Relaxed structures: CoPdNi

Films of CoPdNi with (11-20) faces were cut to different thicknesses. Each has the bulk's composition, and bare surfaces. The in-plane lattice was held at the bulk's, and all atoms relaxed.

The (11-20) surface of CoPdNi (P3m1), 3.9 Å film, spin-polarized, relaxed in PBE (VASP):
9
Lattice="6.2955 0 0 0 4.5591 0 0 0 15.6322" pbc="T T F"
Pd 2.131 0.753 6.433
Ni 6.187 2.3 6.67
Co 4.276 3.787 6.712
Ni 6.268 0.029 7.816
Co 4.232 1.492 7.816
Pd 2.083 3.036 7.816
Co 4.276 3.787 8.92
Ni 6.187 2.3 8.962
Pd 2.131 0.753 9.199

The (11-20) surface of CoPdNi (P3m1), 5.3 Å film, spin-polarized, relaxed in PBE (VASP):
12
Lattice="6.2955 0 0 0 4.5591 0 0 0 16.9483" pbc="T T F"
Pd 2.157 0.755 6.374
Ni 6.189 2.319 6.757
Co 4.263 3.763 6.802
Ni 6.246 0.034 7.734
Co 4.247 1.484 7.791
Pd 2.08 3.043 7.762
Pd 2.08 0.764 9.186
Ni 6.246 2.313 9.214
Co 4.247 3.763 9.157
Co 4.263 1.483 10.146
Ni 6.189 0.039 10.191
Pd 2.157 3.034 10.574

The (11-20) surface of CoPdNi (P3m1), 6.6 Å film, spin-polarized, relaxed in PBE (VASP):
15
Lattice="6.2955 0 0 0 4.5591 0 0 0 18.2644" pbc="T T F"
Pd 2.144 0.755 6.377
Ni 6.175 2.296 6.75
Co 4.271 3.796 6.79
Pd 2.089 3.035 7.713
Ni 6.25 0.017 7.798
Co 4.248 1.496 7.852
Pd 2.096 0.757 9.132
Ni 6.206 2.287 9.132
Co 4.298 3.802 9.132
Co 4.248 1.496 10.413
Ni 6.25 0.017 10.466
Pd 2.089 3.035 10.551
Ni 6.175 2.296 11.515
Co 4.271 3.796 11.474
Pd 2.144 0.755 11.887
